Crystal record: Na3LiCl4 (Cmmm)

The starting structure is that of NaCl (Fm-3m), with 1/4 of the Na replaced by Li in one ordered arrangement.

LDA: plane-wave DFT (VASP), gave the structure
G0W0@PBE: many-body GW (VASP), at the LDA geometry
PET-OMat-S: machine-learned potential, relaxed for itself
TPSS: meta-GGA DFT (Quantum ESPRESSO), at the LDA geometry

Computing times, on virtual CPUs of a shared server
Method | k-points | One run
LDA (VASP) | 4×4×7 | not given
TPSS (Quantum ESPRESSO) | 4×4×7 | 2.4 min on 4 CPUs
PBE0@PBE (GPAW) | 3×3×4 | not given
G0W0@PBE (VASP) | 2×2×3 | not given
PET-OMat-S | n/a | under 1 s on 1 CPU
One run is the wall time to compute the 8-atom cell from scratch, at fixed geometry with those k-points, plus any analysis of its bands, orbitals and charges, which differs between methods.

The G0W0@PBE gap is rough, as its k-mesh is coarse.

data_Na3LiCl4
_symmetry_space_group_name_H-M 'Cmmm'
_symmetry_Int_Tables_number 65
_cell_length_a 7.59
_cell_length_b 10.707
_cell_length_c 3.781
_cell_angle_alpha 90
_cell_angle_beta 90
_cell_angle_gamma 90
loop_
_atom_site_label
_atom_site_fract_x
_atom_site_fract_y
_atom_site_fract_z
Li1 0 0.5 0.5
Na1 0.25 0.25 0
Na2 0 0 0.5
Cl1 0.2646 0 0
Cl2 0 0.2583 0.5

Na has 6 Cl at 2.68 to 2.77 Å; Li has 6 Cl at 2.59 to 2.60 Å.

Property | Method and value
Band gap (eV) | LDA gives 5.28, G0W0@PBE gives 8.45, TPSS gives 5.98
Formation energy (eV/atom) | LDA gives −1.969, PET-OMat-S gives −1.941
Volume per atom (Å³) | LDA gives 19.21, PET-OMat-S gives 21.63
Mean static permittivity | LDA gives 7.7
Bulk modulus (GPa) | LDA gives 34, PET-OMat-S gives 25
Harmonic-mean electron mass (m_e) | LDA gives 0.394
Harmonic-mean hole mass (m_e) | LDA gives 1.14

In LDA the gap is direct; the valence edge is mainly Cl p; the conduction edge is mainly Cl s and Na s.

At 0 K, LDA finds no imaginary vibration at the zone centre.